Relaxed structures: SnO

In a sheet of SnO, every Sn atom was replaced by Mg, Cu or Pb. Each began in the structure of SnO, and the atoms and the in-plane lattice relaxed within its symmetry.

A sheet of CuO, held on the lattice of SnO, relaxed in PBEsol (VASP):
4
Lattice="3.7819 0 0 0 3.7819 0 0 0 15.3239" pbc="T T F"
Cu 1.891 0 7.388
O 0 0 7.662
O 1.891 1.891 7.662
Cu 0 1.891 7.936
